Relaxed structures: C6H8N10O10

Biaxial strain was applied to C6H8N10O10 in the (001) plane. Positive strain is tensile. The atoms and the rest of the lattice relaxed, so that the only stress is the imposed one.

C6H8N10O10 (P-1), relaxed in rVV10 (our DFT code):
{"group": "P-1", "cell": {"a": 6.666, "b": 6.753, "c": 8.129, "alpha": 79.91, "beta": 77.15, "gamma": 73.07}, "sites": [["C", "2i", 0.072, 0.1508, 0.2391], ["C", "2i", 0.2292, 0.2699, 0.2093], ["C", "2i", 0.444, 0.4469, 0.0718], ["H", "2i", 0.286, 0.1416, 0.6745], ["H", "2i", 0.3318, 0.3773, 0.6615], ["H", "2i", 0.453, 0.1734, 0.7913], ["H", "2i", 0.4725, 0.8196, 0.4217], ["N", "2i", 0.1057, 0.8014, 0.6327], ["N", "2i", 0.128, 0.9694, 0.1591], ["N", "2i", 0.3399, 0.2901, 0.3167], ["N", "2i", 0.3992, 0.218, 0.6772], ["N", "2i", 0.4792, 0.4072, 0.2276], ["O", "2i", 0.0063, 0.8554, 0.1711], ["O", "2i", 0.145, 0.6304, 0.5738], ["O", "2i", 0.2197, 0.928, 0.5733], ["O", "2i", 0.2856, 0.3701, 0.0492], ["O", "2i", 0.3149, 0.9292, 0.0684]]}

C6H8N10O10 (P-1), relaxed in r2SCAN+D3(BJ) (our DFT code):
{"group": "P-1", "cell": {"a": 6.635, "b": 6.727, "c": 8.134, "alpha": 79.35, "beta": 76.82, "gamma": 72.94}, "sites": [["C", "2i", 0.0735, 0.1494, 0.239], ["C", "2i", 0.2311, 0.2679, 0.2088], ["C", "2i", 0.4442, 0.4462, 0.0719], ["H", "2i", 0.2874, 0.1419, 0.6731], ["H", "2i", 0.333, 0.3761, 0.66], ["H", "2i", 0.451, 0.1729, 0.7903], ["H", "2i", 0.4714, 0.8199, 0.421], ["N", "2i", 0.1042, 0.8037, 0.6336], ["N", "2i", 0.1285, 0.9703, 0.1587], ["N", "2i", 0.3394, 0.2896, 0.3158], ["N", "2i", 0.3998, 0.2176, 0.6764], ["N", "2i", 0.4773, 0.4076, 0.2271], ["O", "2i", 0.0069, 0.8587, 0.1711], ["O", "2i", 0.1431, 0.6355, 0.5752], ["O", "2i", 0.2177, 0.9287, 0.5758], ["O", "2i", 0.2891, 0.3673, 0.0499], ["O", "2i", 0.3128, 0.9315, 0.0684]]}

C6H8N10O10 (P-1), -0.5% biaxial strain in the (001) plane, relaxed in HSE06+D3 (VASP):
{"group": "P-1", "cell": {"a": 6.675, "b": 6.724, "c": 8.202, "alpha": 80.13, "beta": 76.63, "gamma": 74.17}, "sites": [["C", "2i", 0.0724, 0.1496, 0.24], ["C", "2i", 0.2308, 0.2688, 0.2083], ["C", "2i", 0.4441, 0.4459, 0.0715], ["H", "2i", 0.2895, 0.1407, 0.6718], ["H", "2i", 0.3357, 0.3751, 0.6602], ["H", "2i", 0.4562, 0.1739, 0.7837], ["H", "2i", 0.4728, 0.8168, 0.4258], ["N", "2i", 0.1062, 0.7983, 0.6379], ["N", "2i", 0.1268, 0.9682, 0.1645], ["N", "2i", 0.3403, 0.2909, 0.3122], ["N", "2i", 0.4019, 0.2182, 0.6731], ["N", "2i", 0.4781, 0.4077, 0.2238], ["O", "2i", 0.0047, 0.8562, 0.1767], ["O", "2i", 0.1433, 0.6274, 0.5847], ["O", "2i", 0.2228, 0.9204, 0.5789], ["O", "2i", 0.288, 0.3672, 0.0517], ["O", "2i", 0.3112, 0.9268, 0.0787]]}

C6H8N10O10 (P-1), -0.5% biaxial strain in the (001) plane, relaxed in rVV10 (our DFT code):
{"group": "P-1", "cell": {"a": 6.632, "b": 6.718, "c": 8.17, "alpha": 80.03, "beta": 77.51, "gamma": 73.05}, "sites": [["C", "2i", 0.0713, 0.1506, 0.2392], ["C", "2i", 0.229, 0.2704, 0.2091], ["C", "2i", 0.4442, 0.447, 0.0716], ["H", "2i", 0.2868, 0.1419, 0.6737], ["H", "2i", 0.3332, 0.3788, 0.6603], ["H", "2i", 0.4558, 0.1742, 0.7894], ["H", "2i", 0.4712, 0.8197, 0.4223], ["N", "2i", 0.1052, 0.8023, 0.6325], ["N", "2i", 0.127, 0.9686, 0.1592], ["N", "2i", 0.3411, 0.2912, 0.3156], ["N", "2i", 0.4008, 0.2186, 0.676], ["N", "2i", 0.4808, 0.4081, 0.2265], ["O", "2i", 0.0044, 0.8545, 0.1704], ["O", "2i", 0.144, 0.631, 0.573], ["O", "2i", 0.2189, 0.9299, 0.5733], ["O", "2i", 0.2847, 0.3698, 0.0497], ["O", "2i", 0.3143, 0.928, 0.0693]]}

C6H8N10O10 (P-1), -0.5% biaxial strain in the (001) plane, relaxed in r2SCAN+D3(BJ) (our DFT code):
{"group": "P-1", "cell": {"a": 6.604, "b": 6.692, "c": 8.168, "alpha": 79.51, "beta": 77.09, "gamma": 72.92}, "sites": [["C", "2i", 0.0729, 0.1493, 0.2393], ["C", "2i", 0.231, 0.2683, 0.2089], ["C", "2i", 0.4444, 0.4464, 0.0717], ["H", "2i", 0.2883, 0.1419, 0.6718], ["H", "2i", 0.334, 0.3774, 0.6587], ["H", "2i", 0.4523, 0.1738, 0.7889], ["H", "2i", 0.4696, 0.8204, 0.4211], ["N", "2i", 0.1039, 0.8045, 0.6331], ["N", "2i", 0.1276, 0.9694, 0.1588], ["N", "2i", 0.3406, 0.2907, 0.3148], ["N", "2i", 0.4011, 0.218, 0.6753], ["N", "2i", 0.4789, 0.4084, 0.2259], ["O", "2i", 0.0054, 0.8576, 0.1707], ["O", "2i", 0.1422, 0.6361, 0.574], ["O", "2i", 0.2171, 0.9304, 0.5755], ["O", "2i", 0.2881, 0.3672, 0.0506], ["O", "2i", 0.3123, 0.9304, 0.0689]]}

C6H8N10O10 (P-1), +0.5% biaxial strain in the (001) plane, relaxed in HSE06+D3 (VASP):
{"group": "P-1", "cell": {"a": 6.742, "b": 6.791, "c": 8.131, "alpha": 79.68, "beta": 75.9, "gamma": 74.17}, "sites": [["C", "2i", 0.0726, 0.1502, 0.2398], ["C", "2i", 0.2296, 0.2689, 0.2087], ["C", "2i", 0.4429, 0.4461, 0.072], ["H", "2i", 0.288, 0.1414, 0.6734], ["H", "2i", 0.3347, 0.3733, 0.6596], ["H", "2i", 0.4495, 0.1752, 0.7874], ["H", "2i", 0.474, 0.8177, 0.4241], ["N", "2i", 0.1081, 0.797, 0.639], ["N", "2i", 0.1285, 0.9702, 0.1644], ["N", "2i", 0.3341, 0.2915, 0.3151], ["N", "2i", 0.3993, 0.2179, 0.6747], ["N", "2i", 0.4717, 0.4084, 0.2268], ["O", "2i", 0.008, 0.8584, 0.1776], ["O", "2i", 0.1464, 0.6274, 0.5863], ["O", "2i", 0.2259, 0.9172, 0.5805], ["O", "2i", 0.2904, 0.3669, 0.0504], ["O", "2i", 0.312, 0.93, 0.0774]]}

C6H8N10O10 (P-1), +1% biaxial strain in the (001) plane, relaxed in HSE06+D3 (VASP):
{"group": "P-1", "cell": {"a": 6.776, "b": 6.825, "c": 8.097, "alpha": 79.55, "beta": 75.59, "gamma": 74.17}, "sites": [["C", "2i", 0.0732, 0.1507, 0.2393], ["C", "2i", 0.23, 0.2683, 0.2085], ["C", "2i", 0.4429, 0.4456, 0.072], ["H", "2i", 0.288, 0.14, 0.674], ["H", "2i", 0.3325, 0.3712, 0.6629], ["H", "2i", 0.4488, 0.172, 0.7887], ["H", "2i", 0.4759, 0.8162, 0.4246], ["N", "2i", 0.1086, 0.7952, 0.6401], ["N", "2i", 0.1291, 0.9711, 0.1643], ["N", "2i", 0.3331, 0.29, 0.3159], ["N", "2i", 0.398, 0.2166, 0.676], ["N", "2i", 0.4704, 0.407, 0.2279], ["O", "2i", 0.0091, 0.8597, 0.1782], ["O", "2i", 0.1469, 0.6254, 0.5889], ["O", "2i", 0.2265, 0.9143, 0.5808], ["O", "2i", 0.2913, 0.3671, 0.0496], ["O", "2i", 0.3127, 0.9305, 0.0772]]}

C6H8N10O10 (P-1), +1% biaxial strain in the (001) plane, relaxed in rVV10 (our DFT code):
{"group": "P-1", "cell": {"a": 6.732, "b": 6.818, "c": 8.062, "alpha": 79.42, "beta": 76.53, "gamma": 73.05}, "sites": [["C", "2i", 0.0728, 0.1511, 0.2381], ["C", "2i", 0.2289, 0.269, 0.209], ["C", "2i", 0.4432, 0.4466, 0.0721], ["H", "2i", 0.2845, 0.143, 0.6761], ["H", "2i", 0.3322, 0.3755, 0.6636], ["H", "2i", 0.4496, 0.1712, 0.7944], ["H", "2i", 0.4745, 0.8196, 0.4211], ["N", "2i", 0.1071, 0.7999, 0.6346], ["N", "2i", 0.1299, 0.9707, 0.1587], ["N", "2i", 0.3351, 0.289, 0.319], ["N", "2i", 0.3975, 0.2173, 0.6791], ["N", "2i", 0.4739, 0.4065, 0.2304], ["O", "2i", 0.0095, 0.8571, 0.1718], ["O", "2i", 0.1479, 0.6292, 0.5772], ["O", "2i", 0.2215, 0.9249, 0.5744], ["O", "2i", 0.2881, 0.3697, 0.0475], ["O", "2i", 0.3161, 0.9311, 0.0672]]}

C6H8N10O10 (P-1), +1% biaxial strain in the (001) plane, relaxed in r2SCAN+D3(BJ) (our DFT code):
{"group": "P-1", "cell": {"a": 6.704, "b": 6.793, "c": 8.066, "alpha": 78.89, "beta": 76.15, "gamma": 72.91}, "sites": [["C", "2i", 0.0739, 0.1505, 0.2382], ["C", "2i", 0.2306, 0.2676, 0.2088], ["C", "2i", 0.4434, 0.446, 0.0722], ["H", "2i", 0.2871, 0.1413, 0.6737], ["H", "2i", 0.3316, 0.3734, 0.6613], ["H", "2i", 0.4462, 0.1711, 0.7936], ["H", "2i", 0.4727, 0.8198, 0.4202], ["N", "2i", 0.1058, 0.8016, 0.635], ["N", "2i", 0.1299, 0.9724, 0.1583], ["N", "2i", 0.3344, 0.2889, 0.3182], ["N", "2i", 0.3978, 0.2163, 0.678], ["N", "2i", 0.4721, 0.4068, 0.2298], ["O", "2i", 0.0096, 0.8612, 0.1718], ["O", "2i", 0.1458, 0.6341, 0.5778], ["O", "2i", 0.2199, 0.9248, 0.5766], ["O", "2i", 0.2913, 0.3674, 0.0484], ["O", "2i", 0.3136, 0.934, 0.0671]]}

C6H8N10O10 (P-1), +1% biaxial strain in the (001) plane, other dimensions held, relaxed in HSE06+D3 (VASP):
{"group": "P-1", "cell": {"a": 6.776, "b": 6.826, "c": 8.18, "alpha": 79.78, "beta": 76.19, "gamma": 74.17}, "sites": [["C", "2i", 0.0751, 0.1523, 0.2392], ["C", "2i", 0.2325, 0.2692, 0.2075], ["C", "2i", 0.4441, 0.4456, 0.0714], ["H", "2i", 0.2907, 0.1361, 0.6716], ["H", "2i", 0.3292, 0.3698, 0.6604], ["H", "2i", 0.4525, 0.173, 0.7833], ["H", "2i", 0.4772, 0.8143, 0.4273], ["N", "2i", 0.1048, 0.7927, 0.6413], ["N", "2i", 0.1292, 0.972, 0.166], ["N", "2i", 0.3383, 0.2907, 0.3127], ["N", "2i", 0.3985, 0.2159, 0.6727], ["N", "2i", 0.4746, 0.4071, 0.225], ["O", "2i", 0.0078, 0.8625, 0.179], ["O", "2i", 0.1418, 0.6225, 0.5915], ["O", "2i", 0.2223, 0.9113, 0.5817], ["O", "2i", 0.2914, 0.3673, 0.0503], ["O", "2i", 0.3124, 0.9291, 0.0814]]}

C6H8N10O10 (P-1), +1% biaxial strain in the (001) plane, other dimensions held, relaxed in rVV10 (our DFT code):
{"group": "P-1", "cell": {"a": 6.732, "b": 6.819, "c": 8.136, "alpha": 79.81, "beta": 77.07, "gamma": 73.05}, "sites": [["C", "2i", 0.0746, 0.153, 0.2383], ["C", "2i", 0.2313, 0.2701, 0.2083], ["C", "2i", 0.4444, 0.4466, 0.0716], ["H", "2i", 0.2881, 0.1369, 0.6734], ["H", "2i", 0.3272, 0.3728, 0.6618], ["H", "2i", 0.4519, 0.1716, 0.79], ["H", "2i", 0.4752, 0.818, 0.423], ["N", "2i", 0.1036, 0.7969, 0.6354], ["N", "2i", 0.1297, 0.9721, 0.1601], ["N", "2i", 0.3403, 0.29, 0.316], ["N", "2i", 0.3976, 0.2155, 0.6764], ["N", "2i", 0.4782, 0.4068, 0.2276], ["O", "2i", 0.0076, 0.8607, 0.1721], ["O", "2i", 0.143, 0.6258, 0.5791], ["O", "2i", 0.2177, 0.9212, 0.575], ["O", "2i", 0.2881, 0.3699, 0.0483], ["O", "2i", 0.3158, 0.9297, 0.0709]]}

C6H8N10O10 (P-1), +1% biaxial strain in the (001) plane, other dimensions held, relaxed in r2SCAN+D3(BJ) (our DFT code):
{"group": "P-1", "cell": {"a": 6.703, "b": 6.794, "c": 8.136, "alpha": 79.19, "beta": 76.66, "gamma": 72.92}, "sites": [["C", "2i", 0.0758, 0.1517, 0.2381], ["C", "2i", 0.2329, 0.2683, 0.2078], ["C", "2i", 0.4444, 0.446, 0.0716], ["H", "2i", 0.2895, 0.1372, 0.6717], ["H", "2i", 0.3282, 0.3718, 0.6596], ["H", "2i", 0.4489, 0.1717, 0.7893], ["H", "2i", 0.4737, 0.8185, 0.4222], ["N", "2i", 0.1024, 0.7994, 0.6362], ["N", "2i", 0.1299, 0.9732, 0.1594], ["N", "2i", 0.3389, 0.2898, 0.3153], ["N", "2i", 0.3981, 0.2152, 0.6754], ["N", "2i", 0.4756, 0.4073, 0.2273], ["O", "2i", 0.0083, 0.864, 0.172], ["O", "2i", 0.1412, 0.6314, 0.5801], ["O", "2i", 0.2161, 0.9221, 0.5775], ["O", "2i", 0.2915, 0.3673, 0.0489], ["O", "2i", 0.3135, 0.9325, 0.0704]]}
